Tetragonal Fe5Co2Pt2Ni from first principles

The starting structure is that of CoFe (Pm-3m), with 2/5 of the Co replaced by Pt and 1/5 of the Co replaced by Ni in one ordered arrangement.

PBEsol: plane-wave DFT (VASP), gave the structure
SevenNet-l3i5: machine-learned potential, relaxed for itself

Computing times, on virtual CPUs of a shared Intel Xeon server
Method | k-points | One run
PBEsol (VASP) | 11×11×2 | 5.5 min on 2 CPUs
SevenNet-l3i5 | n/a | under 1 s on 1 CPU
One run is the wall time to compute the 10-atom cell from scratch, at fixed geometry with those k-points, plus any analysis of its bands, orbitals and charges, which differs between methods.

The density of states is a broadened average over interpolated bands, and can be 20% or more from the value at the Fermi level itself. Bulk Fe5Co2Pt2Ni was computed with parallel spins. At its relaxed geometry under PBEsol, the lower of two antiparallel starts ends within 15 meV per magnetic atom, so the true order is left open. The k-mesh alone can make changes of about 3% in the density of states, so its trend here is hardly resolved.

{"space_group": "P4/mmm (No. 123)", "abc_angstrom": [2.664, 2.664, 16.807], "angles": [90, 90, 90], "sites": [["Fe", "2g", 0, 0, 0.1805], ["Fe", "2g", 0, 0, 0.4034], ["Fe", "1a", 0, 0, 0], ["Co", "2h", 0.5, 0.5, 0.0867], ["Ni", "1d", 0.5, 0.5, 0.5], ["Pt", "2h", 0.5, 0.5, 0.2919]]}

Property | PBEsol | SevenNet-l3i5
Formation energy (eV/atom) | −0.065 | −0.123
Spin moment per atom (μB) | 1.82 | n/a
Volume per atom (Å³) | 11.92 | 12.32
Bulk modulus (GPa) | n/a | 104
Density of states at E_F (states/eV per atom) | 0.81 | n/a

It has no band gap in PBEsol. The force field EAM has no result, as it relaxes the parent to another structure.

At 0 K, SevenNet-l3i5 finds no imaginary vibration at the zone centre.